Relaxed structures: Sc3Ga

In Sc3Ga, every Ga atom was replaced by Zn, In or Tl. Each began in the structure of Sc3Ga, and the atoms and the lattice relaxed within its symmetry.

Sc3Ga (Pm-3m), relaxed in PBEsol (VASP):
{"group": "Pm-3m", "cell": {"a": 4.321}, "sites": [["Ga", "1a", 0, 0, 0], ["Sc", "3c", 0, 0.5, 0.5]]}

Sc3Ga (Pm-3m), relaxed in optPBE-vdW (VASP):
{"group": "Pm-3m", "cell": {"a": 4.379}, "sites": [["Ga", "1a", 0, 0, 0], ["Sc", "3c", 0, 0.5, 0.5]]}

Sc3Ga (Pm-3m), relaxed in LDA (GPAW):
{"group": "Pm-3m", "cell": {"a": 4.26}, "sites": [["Ga", "1a", 0, 0, 0], ["Sc", "3c", 0, 0.5, 0.5]]}

Sc3Ga (Pm-3m), relaxed in vdW-DF-cx (SIESTA):
{"group": "Pm-3m", "cell": {"a": 4.339}, "sites": [["Ga", "1a", 0, 0, 0], ["Sc", "3c", 0, 0.5, 0.5]]}

Sc3Zn (Pm-3m), unstable to distortion according to a learned potential, relaxed in optPBE-vdW (VASP):
{"group": "Pm-3m", "cell": {"a": 4.396}, "sites": [["Sc", "3c", 0, 0.5, 0.5], ["Zn", "1a", 0, 0, 0]]}

Sc3Zn (Pm-3m), unstable to distortion according to a learned potential, relaxed in r2SCAN (GPAW):
{"group": "Pm-3m", "cell": {"a": 4.393}, "sites": [["Sc", "3c", 0, 0.5, 0.5], ["Zn", "1a", 0, 0, 0]]}

Sc3In (Pm-3m), relaxed in PBEsol (VASP):
{"group": "Pm-3m", "cell": {"a": 4.462}, "sites": [["In", "1a", 0, 0, 0], ["Sc", "3c", 0, 0.5, 0.5]]}

Sc3In (Pm-3m), relaxed in optPBE-vdW (VASP):
{"group": "Pm-3m", "cell": {"a": 4.522}, "sites": [["In", "1a", 0, 0, 0], ["Sc", "3c", 0, 0.5, 0.5]]}

Sc3Tl (Pm-3m), relaxed in PBEsol (VASP):
{"group": "Pm-3m", "cell": {"a": 4.465}, "sites": [["Sc", "3c", 0, 0.5, 0.5], ["Tl", "1a", 0, 0, 0]]}

Sc3Tl (Pm-3m), relaxed in optPBE-vdW (VASP):
{"group": "Pm-3m", "cell": {"a": 4.529}, "sites": [["Sc", "3c", 0, 0.5, 0.5], ["Tl", "1a", 0, 0, 0]]}

Sc3Tl (Pm-3m), relaxed in LDA (GPAW):
{"group": "Pm-3m", "cell": {"a": 4.394}, "sites": [["Sc", "3c", 0, 0.5, 0.5], ["Tl", "1a", 0, 0, 0]]}

Sc3Tl (Pm-3m), relaxed in r2SCAN (GPAW):
{"group": "Pm-3m", "cell": {"a": 4.523}, "sites": [["Sc", "3c", 0, 0.5, 0.5], ["Tl", "1a", 0, 0, 0]]}

Sc3Tl (Pm-3m), relaxed in vdW-DF-cx (SIESTA):
{"group": "Pm-3m", "cell": {"a": 4.483}, "sites": [["Sc", "3c", 0, 0.5, 0.5], ["Tl", "1a", 0, 0, 0]]}
